Tetragonal KBiTi2Se6 from first principles

KBiTi2Se6 was built from KLaHf2O6 (P4/mmm; itself made from BaTiO3 by substitution) by replacing La by Bi, then replacing O by Se, then replacing Hf by Ti.

PBE: plane-wave DFT (VASP), gave the structure
MACE-MPA-0: machine-learned potential, relaxed for itself

Computing times, on virtual CPUs of a shared server
Method | k-points | One run
PBE (VASP) | 6×6×3 | 1.8 min on 1 CPU
MACE-MPA-0 | n/a | under 1 s on 1 CPU
One run is the wall time to compute the 10-atom cell from scratch, at fixed geometry with those k-points, plus any analysis of its bands, orbitals and charges, which differs between methods.

A machine-learned potential finds that this structure, once disturbed, distorts and gains at least 144 meV per atom. The density of states is a broadened average over interpolated bands, and can be 20% or more from the value at the Fermi level itself. The orbitals' densities at the program's own Fermi level add up to more than the PBE density of states. Two such values in three are over 10% too low, and some by half.

Property | Method and value
Formation energy (eV/atom) | PBE gives −0.710, MACE-MPA-0 gives −0.747
Volume per atom (Å³) | PBE gives 25.71, MACE-MPA-0 gives 25.55
Density of states at E_F (states/eV per atom) | PBE gives 0.32

It has no band gap in PBE, and the states at the Fermi level are mainly Ti d and Se p.

At 0 K, MACE-MPA-0 finds it unstable, with imaginary vibration at the zone centre (down to 67i cm⁻¹).

{"space_group": "P4/mmm (No. 123)", "abc_angstrom": [5.146, 5.146, 9.71], "angles": [90, 90, 90], "sites": [["Se", "1a", 0, 0, 0], ["Se", "4i", 0, 0.5, 0.2037], ["Se", "1b", 0, 0, 0.5], ["K", "1d", 0.5, 0.5, 0.5], ["Bi", "1c", 0.5, 0.5, 0], ["Ti", "2g", 0, 0, 0.2461]]}